Relaxed structures: Pd2Ni3

In Pd2Ni3, the spins of the Ni atoms were started parallel, alternating in sign from one plane of Ni to the next, or absent. Indices refer to the conventional cell of the ordered crystal (Immm). On the cubic axes of the simpler crystal in which Ni and Pd aren't told apart, (010) is of the type {100} and (110) is of the type {111}. The atoms, the lattice and the sizes of the moments relaxed in each state.

Pd2Ni3 (Immm), spins ferromagnetic, relaxed in PBE (Quantum ESPRESSO):
{"group": "Immm", "cell": {"a": 2.671, "b": 3.55, "c": 13.543}, "sites": [["Ni", "2a", 0, 0, 0], ["Ni", "4i", 0, 0, 0.4111], ["Pd", "4i", 0, 0, 0.1905]]}

Pd2Ni3 (started in Immm), spins alternating (110) planes, relaxed in PBE (Quantum ESPRESSO):
{"group": "C2/m", "cell": {"a": 4.37, "b": 13.789, "c": 2.707, "beta": 128.26}, "sites": [["Ni", "2c", 0, 0, 0.5], ["Ni", "4h", 0, 0.4127, 0.5], ["Pd", "4h", 0, 0.1897, 0.5]]}

Pd2Ni3 (started in Immm), no spin, relaxed in PBE (Quantum ESPRESSO):
{"group": "I4/mmm", "cell": {"a": 2.706, "c": 17.306}, "sites": [["Ni", "2a", 0, 0, 0], ["Ni", "4e", 0, 0, 0.4139], ["Pd", "4e", 0, 0, 0.1896]]}
